Relaxed structures: NiAl4

Hydrostatic pressure was applied to NiAl4. The atoms and the lattice relaxed at each pressure.

NiAl4 (C2/m), unstable to distortion according to a learned potential, relaxed in LDA (VASP):
{"group": "C2/m", "cell": {"a": 9.571, "b": 2.723, "c": 6.683, "beta": 124.99}, "sites": [["Al", "4i", 0.0679, 0, 0.3609], ["Al", "4i", 0.238, 0.5, 0.8117], ["Ni", "2b", 0, 0.5, 0]]}

NiAl4 (C2/m), unstable to distortion according to a learned potential, relaxed in MS2 (GPAW):
{"group": "C2/m", "cell": {"a": 9.632, "b": 2.742, "c": 6.732, "beta": 124.87}, "sites": [["Al", "4i", 0.0705, 0, 0.364], ["Al", "4i", 0.2366, 0.5, 0.8114], ["Ni", "2b", 0, 0.5, 0]]}

NiAl4 (C2/m), unstable to distortion according to a learned potential, relaxed in PBE (SIESTA):
{"group": "C2/m", "cell": {"a": 9.129, "b": 2.805, "c": 6.679, "beta": 121.08}, "sites": [["Al", "4i", 0.0802, 0, 0.3732], ["Al", "4i", 0.2259, 0.5, 0.8126], ["Ni", "2b", 0, 0.5, 0]]}

NiAl4 (C2/m), at 5 GPa, relaxed in LDA (VASP):
{"group": "C2/m", "cell": {"a": 9.044, "b": 2.721, "c": 6.53, "beta": 122.43}, "sites": [["Al", "4i", 0.0778, 0, 0.3707], ["Al", "4i", 0.2295, 0.5, 0.8122], ["Ni", "2b", 0, 0.5, 0]]}

NiAl4 (C2/m), at 5 GPa, relaxed in PBE (SIESTA):
{"group": "C2/m", "cell": {"a": 8.95, "b": 2.768, "c": 6.581, "beta": 120.7}, "sites": [["Al", "4i", 0.0834, 0, 0.3766], ["Al", "4i", 0.2226, 0.5, 0.8118], ["Ni", "2b", 0, 0.5, 0]]}

NiAl4 (C2/m), at 10 GPa, relaxed in LDA (VASP):
{"group": "C2/m", "cell": {"a": 8.823, "b": 2.699, "c": 6.441, "beta": 121.54}, "sites": [["Al", "4i", 0.0813, 0, 0.3743], ["Al", "4i", 0.2257, 0.5, 0.8121], ["Ni", "2b", 0, 0.5, 0]]}

NiAl4 (C2/m), at 10 GPa, relaxed in PBE (SIESTA):
{"group": "C2/m", "cell": {"a": 8.833, "b": 2.737, "c": 6.497, "beta": 120.58}, "sites": [["Al", "4i", 0.0849, 0, 0.3781], ["Al", "4i", 0.2208, 0.5, 0.8111], ["Ni", "2b", 0, 0.5, 0]]}

NiAl4 (C2/m), at 15 GPa, relaxed in LDA (VASP):
{"group": "C2/m", "cell": {"a": 8.692, "b": 2.675, "c": 6.37, "beta": 121.18}, "sites": [["Al", "4i", 0.0831, 0, 0.3764], ["Al", "4i", 0.2236, 0.5, 0.8116], ["Ni", "2b", 0, 0.5, 0]]}

NiAl4 (C2/m), at 15 GPa, relaxed in MS2 (GPAW):
{"group": "C2/m", "cell": {"a": 8.704, "b": 2.694, "c": 6.399, "beta": 120.53}, "sites": [["Al", "4i", 0.0854, 0, 0.3795], ["Al", "4i", 0.2212, 0.5, 0.8113], ["Ni", "2b", 0, 0.5, 0]]}

NiAl4 (C2/m), at 15 GPa, relaxed in PBE (SIESTA):
{"group": "C2/m", "cell": {"a": 8.735, "b": 2.708, "c": 6.431, "beta": 120.53}, "sites": [["Al", "4i", 0.0859, 0, 0.3795], ["Al", "4i", 0.2198, 0.5, 0.8106], ["Ni", "2b", 0, 0.5, 0]]}
